Crystal record: ZrReSeTe3 (P3m1)

ZrReSeTe3 was built from ZrMoSeTe3 (P3m1; itself made from Mo2S3Se by substitution) by replacing Mo by Re.

The geometry is from r2SCAN+rVV10 (our DFT code, 500 eV cutoff) under symmetry constraints. Single-point runs followed with the hybrid HSE06 (our DFT code). Values from rVV10 (our DFT code) follow a separate relaxation.

Computing times, on virtual CPUs of a shared Intel Xeon server
Method | k-points | One run
r2SCAN+rVV10 (our DFT code) | 12×12×3 | 3.8 min on 1 CPU
rVV10 (our DFT code) | 12×12×3 | 2.2 min on 1 CPU
v2-sregTM (VASP) | 12×12×3 | not given
r2SCAN+SOC (our DFT code) | 12×12×3 | 3 min on 2 CPUs
HSE06 (our DFT code) | 10×10×3 | 2.4 min on 6 CPUs
One run is the wall time to compute the 6-atom cell from scratch, at fixed geometry with those k-points, plus any analysis of its bands, orbitals and charges, which differs between methods.

A machine-learned potential finds that this structure, once disturbed, distorts and gains at least 30 meV per atom. HSE06 tends to make a metal's bands too wide and its moments too large, so a GGA is often nearer to measurement. The density of states is a broadened average over interpolated bands, and can be 20% or more from the value at the Fermi level itself.

The crystal is trigonal (P3m1). Its primitive cell in POSCAR format:
ZrReSeTe3
1.0
3.7205 0 0
-1.8602 3.222 0
0 0 13.4858
Se Zr Re Te
1 1 1 3
Direct
0.3333 0.6667 0.1176
0 0 0.2365
0.3333 0.6667 0.7549
0 0 0.8766
0 0 0.6328
0.3333 0.6667 0.3816

At 0 K, r2SCAN+rVV10 finds no imaginary vibration at the zone centre.

Formation energy (eV/atom): r2SCAN+rVV10 gives −0.508, rVV10 gives −0.358
Volume per atom (Å³): r2SCAN+rVV10 gives 26.94, rVV10 gives 27.69
Bulk modulus (GPa): rVV10 gives 38
Density of states at E_F (states/eV per atom): r2SCAN+rVV10 gives 0.59, HSE06 gives 0.39, rVV10 gives 0.70
Shear modulus (GPa): rVV10 gives 14
Highest phonon at Γ (cm⁻¹): r2SCAN+rVV10 gives 260, rVV10 gives 241

It has no band gap in r2SCAN+rVV10, and the states at the Fermi level are mainly Re d and Zr d. It has none in HSE06 either.